Relaxed structures: GdCuGa3

Films of GdCuGa3 with (100) faces were cut to different thicknesses. Each has the bulk's composition, and bare surfaces. The in-plane lattice was held at the bulk's, and all atoms relaxed.

GdCuGa3 (I4mm), spin-polarized, relaxed in PBEsol:
{"group": "I4mm", "cell": {"a": 4.099, "c": 10.391}, "sites": [["Cu", "2a", 0, 0, 0.6298], ["Ga", "2a", 0, 0, 0.4067], ["Ga", "4b", 0, 0.5, 0.2506], ["Gd", "2a", 0, 0, 0.9989]]}

The (100) surface of GdCuGa3 (I4mm), 4.1 Å film, spin-polarized, relaxed in PBEsol:
10
Lattice="10.3906 0 0 0 4.0993 0 0 0 15.0496" pbc="T T F"
Ga 2.767 0 6.413
Ga 7.667 0 6.396
Ga 9.264 2.05 6.393
Cu 1.366 2.05 6.455
Gd 5.292 2.05 6.866
Gd 0.097 0 8.184
Cu 6.561 0 8.595
Ga 7.963 2.05 8.636
Ga 4.069 0 8.657
Ga 2.472 2.05 8.654

The (100) surface of GdCuGa3 (I4mm), 6.1 Å film, spin-polarized, relaxed in PBEsol:
15
Lattice="10.3906 0 0 0 4.0993 0 0 0 17.0993" pbc="T T F"
Ga 7.658 0 6.243
Ga 9.227 2.05 6.338
Ga 2.626 0 6.499
Cu 1.238 2.05 6.647
Gd 5.416 2.05 6.605
Ga 4.321 0 8.55
Cu 6.675 0 8.55
Gd 10.296 0 8.55
Ga 2.739 2.05 8.55
Ga 7.903 2.05 8.55
Cu 1.238 2.05 10.452
Gd 5.416 2.05 10.494
Ga 2.626 0 10.6
Ga 9.227 2.05 10.762
Ga 7.658 0 10.856

The (100) surface of GdCuGa3 (I4mm), 8.2 Å film, spin-polarized, relaxed in PBEsol:
20
Lattice="10.3906 0 0 0 4.0993 0 0 0 19.1489" pbc="T T F"
Ga 9.207 2.05 6.349
Ga 2.731 0 6.399
Ga 7.642 0 6.365
Cu 1.266 2.05 6.506
Gd 5.335 2.05 6.652
Gd 0.024 0 8.406
Ga 2.661 2.05 8.467
Ga 4.246 0 8.58
Cu 6.577 0 8.628
Ga 7.829 2.05 8.557
Cu 1.381 2.05 10.521
Ga 2.634 0 10.592
Ga 9.442 2.05 10.569
Ga 7.856 0 10.682
Gd 5.219 2.05 10.743
Gd 0.14 0 12.497
Cu 6.461 0 12.643
Ga 4.012 0 12.8
Ga 2.447 2.05 12.784
Ga 7.927 2.05 12.75
